Crystal record: ZnCd3Sn8 (Pm-3m)

This crystal was derived from ZnSn2 (Fm-3m) by replacing 75% of the Zn by Cd in an ordered pattern.

How was it computed?
Our DFT code relaxed the cell in r2SCAN, with our DFT code's soft PAW datasets, plane waves to 500 eV, Gaussian smearing of 0.1 eV. A copy was also relaxed with PBEsol (our DFT code) and the machine-learned potential PET-OMAD-S.

Computing times, on virtual CPUs of a shared AMD EPYC server
Method | k-points | One run
r2SCAN (our DFT code) | 5×5×5 | 47 s on 1 CPU
r2SCAN (VASP) | 5×5×5 | not given
PBEsol (our DFT code) | 5×5×5 | 27 s on 1 CPU
r2SCAN (our DFT code, second run) | 5×5×5 | 26 s on 1 CPU
HSE06 (our DFT code) | 5×5×5 | 34 s on 8 CPUs
PET-OMAD-S | n/a | under 1 s on 1 CPU
One run is the wall time to compute the 12-atom cell from scratch, at fixed geometry with those k-points, plus any analysis of its bands, orbitals and charges, which differs between methods.

A machine-learned potential finds that this structure, once disturbed, distorts and gains at least 8 meV per atom.

What does the calculation predict?
Property | Method and value
Formation energy (eV/atom) | r2SCAN gives 0.162, PBEsol gives 0.066, PET-OMAD-S gives 0.075
Volume per atom (Å³) | r2SCAN gives 27.64, PBEsol gives 26.90, PET-OMAD-S gives 26.86

It has no band gap in r2SCAN. It has none in HSE06 either.

What is known of its stability?
At 0 K, r2SCAN finds no imaginary vibration at the zone centre, though PBEsol finds almost no stiffness against one strain. In r2SCAN it is unstable against its elements.

Where are the atoms?
data_ZnCd3Sn8
_symmetry_space_group_name_H-M 'Pm-3m'
_symmetry_Int_Tables_number 221
_cell_length_a 6.922
_cell_length_b 6.922
_cell_length_c 6.922
_cell_angle_alpha 90
_cell_angle_beta 90
_cell_angle_gamma 90
loop_
_atom_site_label
_atom_site_fract_x
_atom_site_fract_y
_atom_site_fract_z
Cd1 0 0 0.5
Zn1 0.5 0.5 0.5
Sn1 0.2606 0.2606 0.2606